SrCaPtAl (R3m)

This crystal was derived from BaCaPtAl (R3m) by replacing Ba by Sr.

We optimised the atoms and lattice with plane-wave r2SCAN in our DFT code, keeping the symmetry. For comparison we relaxed it with PBEsol (our DFT code).

Computing times, on virtual CPUs of a shared AMD EPYC server
Method | k-points | One run
r2SCAN (our DFT code) | 10×10×10 | 69 s on 1 CPU
PBEsol (our DFT code) | 10×10×10 | 49 s on 1 CPU
mBEEF (VASP) | 10×10×10 | not given
HSE06 (our DFT code) | 8×8×8 | 89 s on 6 CPUs
One run is the wall time to compute the 4-atom cell from scratch, at fixed geometry with those k-points, plus any analysis of its bands, orbitals and charges, which differs between methods.

The plasma energy is the unscreened one, from the bands' slopes on the Fermi surface, which was sampled on a fine grid of its own, and not on the k-mesh. It is not the plasmon's energy, which is shifted by transitions between bands. Among metals that have been measured, Drude fits to optical data mostly come within 10% of such values for simple and noble metals. They are up to about 40% lower for transition metals and their compounds, and lower still for strongly correlated ones. The mean over directions is a root mean square. Spin-orbit coupling can matter with Pt: in tests on metals with 5d elements, it lowered the plasma energy by 5% typically and 17% at most. The resistivity is only the part that phonons cause in a perfect, ordered crystal, by the Boltzmann equation with harmonic phonons and no thermal expansion. In tests, half of 74 compounds measured 1.1 to 2 times r2SCAN's value, or 1.2 to 2.1 times PBEsol's, in part from their defects. A quarter measured more, carbides often several times as much, and a few about a third less than was computed. Spin-orbit coupling is left out, and can matter with Pt: in tests with Ta, W, Re, Ir and Pt, leaving it out put the resistivity 4 to 36% low. The mean over directions is the inverse of the mean conductivity, and is near a polycrystal's value.

data_SrCaPtAl
_symmetry_space_group_name_H-M 'R3m'
_symmetry_Int_Tables_number 160
_cell_length_a 4.302
_cell_length_b 4.302
_cell_length_c 23.728
_cell_angle_alpha 90
_cell_angle_beta 90
_cell_angle_gamma 120
loop_
_atom_site_label
_atom_site_fract_x
_atom_site_fract_y
_atom_site_fract_z
Al1 0 0 0.7615
Ca1 0 0 0.1766
Sr1 0 0 0.0017
Pt1 0 0 0.4279

Method | Formation energy (eV/atom) | Volume per atom (Å³) | Resistivity from phonons at 300 K (mean over directions), in μΩ cm | Drude plasma energy (mean over directions), in eV
r2SCAN | −0.722 | 31.69 | 30.8 | 4.11
PBEsol | −0.631 | 30.56 | 34.2 | 4.02

It has no band gap in r2SCAN. It has none in HSE06 either.

At 0 K, r2SCAN finds no imaginary vibration in a supercell of 256 atoms.